Relaxed structures: SrAl12

In SrAl12, one Al atom in 24 (site 3 of 3) was replaced by Zn, Ga or Ge. All runs used one cell of 26 atoms, in which the atoms and the lattice relaxed.

SrAl12 (C2/m), relaxed in r2SCAN:
{"group": "C2/m", "cell": {"a": 10.78, "b": 9.339, "c": 5.378, "beta": 119.85}, "sites": [["Al", "4e", 0.25, 0.25, 0], ["Al", "4f", 0.25, 0.25, 0.5], ["Al", "4g", 0, 0.3563, 0], ["Al", "4h", 0, 0.226, 0.5], ["Al", "4i", 0.1436, 0.5, 0.6443], ["Al", "4i", 0.2258, 0, 0.7258], ["Sr", "2a", 0, 0, 0]]}

SrAl12 (C2/m), relaxed in PBEsol:
{"group": "C2/m", "cell": {"a": 10.774, "b": 9.318, "c": 5.413, "beta": 120.01}, "sites": [["Al", "4e", 0.25, 0.25, 0], ["Al", "4f", 0.25, 0.25, 0.5], ["Al", "4g", 0, 0.3556, 0], ["Al", "4h", 0, 0.2226, 0.5], ["Al", "4i", 0.1443, 0.5, 0.6453], ["Al", "4i", 0.2222, 0, 0.7221], ["Sr", "2a", 0, 0, 0]]}

SrAl12 (C2/m), relaxed in HSE06:
{"group": "C2/m", "cell": {"a": 10.827, "b": 9.354, "c": 5.44, "beta": 120.04}, "sites": [["Al", "4e", 0.25, 0.25, 0], ["Al", "4f", 0.25, 0.25, 0.5], ["Al", "4g", 0, 0.3557, 0], ["Al", "4h", 0, 0.224, 0.5], ["Al", "4i", 0.1442, 0.5, 0.645], ["Al", "4i", 0.2235, 0, 0.7235], ["Sr", "2a", 0, 0, 0]]}

Zn substituting for Al (site 3 of 3) in SrAl12 (C2/m), 1 in 24, relaxed in r2SCAN:
26
Lattice="-4.6862 4.6471 2.6787 4.6862 4.6471 2.6787 4.6862 4.6567 -8.0511" pbc="T T T"
Al 2.581 4.654 -5.369
Al 4.689 6.753 -5.369
Al 6.024 9.299 -5.351
Al 2.347 6.981 -4.028
Al 1.338 4.657 -2.707
Al 0.003 7.203 -2.69
Al 4.683 7.963 -2.682
Al 2.109 9.301 -2.69
Al 4.683 10.64 -2.698
Al 2.347 11.622 -1.351
Al 2.344 2.359 -1.336
Al 2.343 6.946 -1.34
Al -2.338 6.975 -1.346
Sr 0.003 0.007 -0.008
Al -0.012 3.314 -0.007
Zn 2.59 4.65 -0.004
Al -0.012 5.985 0
Al 4.697 6.763 -0.007
Sr 0.003 9.292 0
Al 3.335 9.29 -0.001
Al -2.338 2.324 1.338
Al 2.343 2.353 1.333
Al 2.344 6.94 1.329
Al -1.351 4.657 2.673
Al 0.01 7.183 2.678
Al 2.099 9.297 2.675

Zn substituting for Al (site 3 of 3) in SrAl12 (C2/m), 1 in 24, relaxed in PBEsol:
26
Lattice="-4.677 4.6341 2.6926 4.677 4.6341 2.6926 4.677 4.6474 -8.0993" pbc="T T T"
Al 2.605 4.644 -5.401
Al 4.679 6.713 -5.402
Al 6.017 9.28 -5.389
Al 2.341 6.965 -4.055
Al 1.34 4.642 -2.722
Al 0.002 7.209 -2.708
Al 4.673 7.935 -2.694
Al 2.078 9.278 -2.709
Al 4.673 10.621 -2.723
Al -2.334 6.955 -1.356
Al 2.341 11.591 -1.363
Al 2.337 2.359 -1.346
Al 2.336 6.922 -1.35
Sr 0.003 0.008 -0.001
Al -0.01 3.3 -0.014
Zn 2.639 4.637 -0.005
Al -0.01 5.975 0.003
Al 4.683 6.701 -0.009
Sr 0.003 9.267 -0.01
Al 3.321 9.258 -0.004
Al -2.334 2.32 1.345
Al 2.336 2.353 1.339
Al 2.337 6.916 1.335
Al -1.356 4.651 2.686
Al 0.006 7.208 2.69
Al 2.065 9.271 2.687

Zn substituting for Al (site 3 of 3) in SrAl12 (C2/m), 1 in 24, relaxed in HSE06:
26
Lattice="-4.6981 4.6616 2.7084 4.6981 4.6616 2.7084 4.6981 4.6727 -8.143" pbc="T T T"
Al 2.603 4.67 -5.43
Al 4.699 6.76 -5.428
Al 6.047 9.329 -5.418
Al 2.351 7.005 -4.076
Al 1.349 4.672 -2.734
Al 0.001 7.241 -2.723
Al 4.693 7.983 -2.716
Al 2.096 9.332 -2.722
Al 4.693 10.68 -2.727
Al 2.347 2.36 -1.353
Al -2.345 6.996 -1.362
Al 2.345 6.975 -1.357
Al 2.351 11.658 -1.368
Sr 0.004 0.008 0.001
Al -0.013 3.321 -0.008
Zn 2.66 4.664 -0.004
Al -0.013 6.008 -0.001
Al 4.706 6.771 -0.01
Sr 0.004 9.32 -0.01
Al 3.338 9.32 -0.003
Al 2.345 2.354 1.349
Al 2.347 6.969 1.344
Al -2.345 2.333 1.353
Al -1.36 4.67 2.703
Al 0.008 7.219 2.709
Al 2.073 9.326 2.704

Ga substituting for Al (site 3 of 3) in SrAl12 (C2/m), 1 in 24, relaxed in r2SCAN:
26
Lattice="-4.6808 4.6686 2.6831 4.6808 4.6686 2.6831 4.6808 4.6756 -8.06" pbc="T T T"
Al 2.593 4.674 -5.374
Al 4.685 6.78 -5.376
Al 6.01 9.332 -5.306
Al 2.343 2.34 -4.029
Al 2.345 7.012 -4.034
Al 1.33 4.684 -2.76
Sr 4.68 4.671 -2.671
Al 0.004 7.236 -2.689
Al 4.684 8.002 -2.689
Al 2.115 9.342 -2.691
Al 4.684 10.682 -2.693
Al 2.335 2.348 -1.342
Al 2.336 7 -1.345
Al 2.345 11.673 -1.349
Al -0.017 3.327 0.003
Ga 2.601 4.67 -0.003
Al -0.017 6.014 -0.008
Al 4.689 6.83 -0.003
Al 3.327 9.342 0.007
Al -2.337 2.332 1.341
Al 2.336 2.34 1.339
Al 2.335 6.992 1.337
Al -1.354 4.667 2.671
Sr 4.68 4.669 2.666
Al 0.009 7.179 2.681
Al 2.11 9.339 2.68

Ga substituting for Al (site 3 of 3) in SrAl12 (C2/m), 1 in 24, relaxed in PBEsol:
26
Lattice="-4.6716 4.6541 2.6982 4.6716 4.6541 2.6982 4.6716 4.6672 -8.116" pbc="T T T"
Al 2.615 4.664 -5.412
Al 4.674 6.737 -5.415
Al 6.004 9.312 -5.356
Al 2.339 6.995 -4.065
Al 1.333 4.67 -2.771
Al 0.002 7.245 -2.712
Al 4.673 7.974 -2.71
Al 2.081 9.318 -2.714
Al 4.673 10.662 -2.718
Al 2.33 2.346 -1.353
Al -2.333 6.988 -1.359
Al 2.33 6.977 -1.359
Al 2.339 11.641 -1.364
Al -0.014 3.313 0
Ga 2.653 4.657 -0.005
Al -0.014 6.002 -0.011
Al 4.678 6.772 -0.007
Sr -0.001 9.313 -0.001
Al 3.312 9.312 0.001
Al -2.333 2.326 1.349
Al 2.33 2.338 1.348
Al 2.33 6.969 1.342
Al -1.36 4.657 2.687
Sr 4.671 4.656 2.688
Al 0.007 7.196 2.694
Al 2.068 9.311 2.693

Ga substituting for Al (site 3 of 3) in SrAl12 (C2/m), 1 in 24, relaxed in HSE06:
26
Lattice="-4.6927 4.6781 2.7112 4.6927 4.6781 2.7112 4.6927 4.691 -8.1546" pbc="T T T"
Al 2.616 4.688 -5.438
Al 4.694 6.783 -5.441
Al 6.031 9.359 -5.376
Al 2.348 2.347 -4.077
Al 2.349 7.031 -4.084
Al 1.338 4.695 -2.79
Al 0.002 7.271 -2.725
Al 4.693 8.018 -2.725
Al 2.103 9.366 -2.727
Al 4.693 10.714 -2.729
Al 2.34 2.352 -1.36
Al 2.34 7.019 -1.366
Al 2.349 11.701 -1.37
Al -0.015 3.331 0.003
Ga 2.654 4.681 -0.005
Al -0.015 6.031 -0.013
Al 4.699 6.827 -0.007
Sr 0.001 9.362 0
Al 3.329 9.363 0
Al 2.34 7.011 1.35
Al -2.344 2.338 1.355
Al 2.34 2.344 1.355
Al -1.364 4.677 2.701
Sr 4.693 4.679 2.701
Al 0.007 7.213 2.708
Al 2.092 9.359 2.706

Ge substituting for Al (site 3 of 3) in SrAl12 (C2/m), 1 in 24, relaxed in r2SCAN:
26
Lattice="-4.685 4.6731 2.6902 4.685 4.6731 2.6902 4.685 4.6704 -8.0631" pbc="T T T"
Al 2.632 4.671 -5.375
Al 4.694 6.782 -5.379
Al 5.997 9.328 -5.218
Al 2.347 2.339 -4.03
Al 2.352 7.016 -4.034
Al 1.312 4.688 -2.841
Sr 4.677 4.674 -2.651
Al 0.009 7.233 -2.68
Al 4.696 8.006 -2.687
Al 2.121 9.344 -2.685
Al 4.696 10.682 -2.682
Al 2.333 2.35 -1.345
Al 2.338 7.001 -1.342
Al 2.352 11.673 -1.335
Al -0.02 3.326 0.002
Ge 2.587 4.672 0.002
Al -0.02 6.019 0.002
Al 4.696 6.866 0.007
Al 3.322 9.35 0.025
Al -2.338 2.333 1.343
Al 2.338 2.344 1.346
Al 2.333 6.995 1.348
Al -1.363 4.668 2.669
Sr 4.677 4.671 2.655
Al 0.01 7.152 2.687
Al 2.127 9.345 2.692

Ge substituting for Al (site 3 of 3) in SrAl12 (C2/m), 1 in 24, relaxed in PBEsol:
26
Lattice="-4.6783 4.6522 2.7065 4.6783 4.6522 2.7065 4.6783 4.6547 -8.1213" pbc="T T T"
Al 2.644 4.654 -5.414
Al 4.681 6.732 -5.418
Al 5.993 9.297 -5.288
Al 2.343 6.986 -4.065
Al 1.315 4.663 -2.834
Sr 4.672 4.651 -2.695
Al 0.003 7.228 -2.705
Al 4.683 7.965 -2.706
Al 2.087 9.306 -2.708
Al 4.683 10.647 -2.71
Al 2.328 2.347 -1.356
Al -2.337 6.978 -1.354
Al 2.329 6.959 -1.357
Al 2.343 11.627 -1.351
Al -0.016 3.312 -0.002
Ge 2.709 4.653 0
Al -0.016 5.994 0.001
Al 4.686 6.783 0.003
Al 3.308 9.301 0.013
Al -2.337 2.328 1.354
Al 2.329 2.347 1.356
Al 2.328 6.959 1.355
Al -1.371 4.657 2.693
Sr 4.672 4.654 2.695
Al 0.007 7.175 2.703
Al 2.074 9.305 2.706

Ge substituting for Al (site 3 of 3) in SrAl12 (C2/m), 1 in 24, relaxed in HSE06:
26
Lattice="-4.6981 4.6707 2.7245 4.6981 4.6707 2.7245 4.6981 4.6672 -8.1647" pbc="T T T"
Al 2.653 4.668 -5.442
Al 4.7 6.771 -5.447
Al 6.012 9.331 -5.285
Al 2.352 7.008 -4.083
Al 1.314 4.676 -2.875
Sr 4.692 4.667 -2.708
Al 0.002 7.236 -2.713
Al 4.704 7.995 -2.716
Al 2.109 9.339 -2.718
Al 4.704 10.682 -2.72
Al 2.336 2.357 -1.366
Al 2.336 6.98 -1.362
Al 2.352 11.669 -1.353
Al -0.015 3.324 -0.002
Ge 2.719 4.67 0.002
Al -0.015 6.015 0.006
Al 4.704 6.823 0.008
Al 3.321 9.332 0.013
Al -2.349 2.341 1.364
Al 2.336 2.36 1.366
Al 2.336 6.983 1.37
Al 2.349 11.67 1.365
Al -1.377 4.678 2.716
Sr 4.692 4.672 2.713
Al 0.006 7.188 2.721
Al 2.102 9.34 2.727
